Relaxed structures: Ti2SeS

Films of Ti2SeS with (11-20) faces were cut to different thicknesses. Each has the bulk's composition, and bare surfaces. The in-plane lattice was held at the bulk's, and all atoms relaxed.

The (11-20) surface of Ti2SeS (P-6m2), 6.6 Å film, relaxed in PBEsol:
16
Lattice="6.5991 0 0 0 5.676 0 0 0 17.9183" pbc="T T F"
Se 0 1.071 6.196
S 3.3 4.566 6.387
Ti 1.712 2.831 6.905
Ti 4.887 2.831 6.905
Ti 1.745 0.011 8.076
Ti 4.854 0.011 8.076
S 3.3 1.847 8.232
Se 0 3.86 8.236
Se 0 1.022 9.683
S 3.3 4.685 9.686
Ti 1.745 2.849 9.842
Ti 4.854 2.849 9.842
Ti 1.712 5.669 11.014
Ti 4.887 5.669 11.014
S 3.3 1.728 11.531
Se 0 3.909 11.722

The (11-20) surface of Ti2SeS (P-6m2), 8.2 Å film, relaxed in PBEsol:
20
Lattice="6.5991 0 0 0 5.676 0 0 0 19.5577" pbc="T T F"
Se 0 1.033 6.234
S 3.3 4.595 6.437
Ti 1.723 2.819 6.861
Ti 4.876 2.819 6.861
Ti 1.737 0.013 8.108
Ti 4.862 0.013 8.108
S 3.3 1.834 8.203
Se 0 3.861 8.161
Se 0 0.958 9.779
Ti 1.73 2.855 9.779
Ti 4.869 2.855 9.779
S 3.3 4.762 9.779
Ti 1.737 0.013 11.449
Ti 4.862 0.013 11.449
S 3.3 1.834 11.354
Se 0 3.861 11.396
Ti 1.723 2.819 12.697
Ti 4.876 2.819 12.697
S 3.3 4.595 13.121
Se 0 1.033 13.324

The (11-20) surface of Ti2SeS (P-6m2), 9.8 Å film, relaxed in PBEsol:
24
Lattice="6.5991 0 0 0 5.676 0 0 0 21.1971" pbc="T T F"
Se 0 1.025 6.217
S 3.3 4.596 6.425
Ti 1.725 2.817 6.855
Ti 4.874 2.817 6.855
Ti 1.746 0.011 8.088
Ti 4.854 0.011 8.088
S 3.3 1.847 8.217
Se 0 3.848 8.171
Se 0 0.958 9.733
Ti 1.726 2.853 9.802
Ti 4.873 2.853 9.802
S 3.3 4.743 9.761
Ti 1.726 0.015 11.395
Ti 4.873 0.015 11.395
S 3.3 1.905 11.436
Se 0 3.796 11.464
Se 0 1.01 13.026
S 3.3 4.685 12.98
Ti 1.746 2.849 13.109
Ti 4.854 2.849 13.109
Ti 1.725 5.655 14.342
Ti 4.874 5.655 14.342
S 3.3 1.758 14.772
Se 0 3.863 14.98

The (11-20) surface of Ti2SeS (P-6m2), 11.5 Å film, relaxed in PBEsol:
28
Lattice="6.5991 0 0 0 5.676 0 0 0 22.8365" pbc="T T F"
Se 0 1.023 6.218
S 3.3 4.603 6.424
Ti 1.731 2.818 6.834
Ti 4.868 2.818 6.834
Ti 1.747 0.01 8.088
Ti 4.852 0.01 8.088
Se 0 3.842 8.147
S 3.3 1.847 8.2
Se 0 0.95 9.746
Ti 1.736 2.847 9.767
Ti 4.863 2.847 9.767
S 3.3 4.749 9.772
Ti 1.728 0.012 11.418
Ti 4.872 0.012 11.418
S 3.3 1.895 11.418
Se 0 3.794 11.418
Se 0 0.95 13.091
Ti 1.736 2.847 13.069
Ti 4.863 2.847 13.069
S 3.3 4.749 13.065
S 3.3 1.847 14.636
Ti 1.747 0.01 14.748
Ti 4.852 0.01 14.748
Se 0 3.842 14.689
Ti 1.731 2.818 16.002
Ti 4.868 2.818 16.002
S 3.3 4.603 16.412
Se 0 1.023 16.618
